Relaxed structures: Co2PdNi2

In Co2PdNi2, every Ni atom was replaced by Fe, Cu or Pt. Each began in the structure of Co2PdNi2, and the atoms and the lattice relaxed within its symmetry.

Co2PdPt2 (C2/m), held on the lattice of Co2PdNi2, spin-polarized, relaxed in PBEsol (VASP):
{"group": "C2/m", "cell": {"a": 8.311, "b": 2.538, "c": 6.193, "beta": 119.92}, "sites": [["Co", "4i", 0.1087, 0.5, 0.4025], ["Pd", "2a", 0, 0, 0], ["Pt", "4i", 0.1858, 0, 0.7763]]}
